Relaxed structures: Mg2Ge

Hydrostatic pressure was applied to Mg2Ge. The atoms and the lattice relaxed at each pressure.

Mg2Ge (Fm-3m), at 1 GPa, relaxed in r2SCAN (VASP):
{"group": "Fm-3m", "cell": {"a": 6.316}, "sites": [["Ge", "4a", 0, 0, 0], ["Mg", "8c", 0.25, 0.25, 0.25]]}

Mg2Ge (Fm-3m), at 1 GPa, relaxed in PBE (CP2K):
{"group": "Fm-3m", "cell": {"a": 6.465}, "sites": [["Ge", "4a", 0, 0, 0], ["Mg", "8c", 0.25, 0.25, 0.25]]}

Mg2Ge (Fm-3m), at 2 GPa, relaxed in r2SCAN (VASP):
{"group": "Fm-3m", "cell": {"a": 6.283}, "sites": [["Ge", "4a", 0, 0, 0], ["Mg", "8c", 0.25, 0.25, 0.25]]}

Mg2Ge (Fm-3m), at 2 GPa, relaxed in PBE (CP2K):
{"group": "Fm-3m", "cell": {"a": 6.423}, "sites": [["Ge", "4a", 0, 0, 0], ["Mg", "8c", 0.25, 0.25, 0.25]]}

Mg2Ge (Fm-3m), at 3 GPa, relaxed in r2SCAN (VASP):
{"group": "Fm-3m", "cell": {"a": 6.253}, "sites": [["Ge", "4a", 0, 0, 0], ["Mg", "8c", 0.25, 0.25, 0.25]]}

Mg2Ge (Fm-3m), at 3 GPa, relaxed in PBE (CP2K):
{"group": "Fm-3m", "cell": {"a": 6.384}, "sites": [["Ge", "4a", 0, 0, 0], ["Mg", "8c", 0.25, 0.25, 0.25]]}
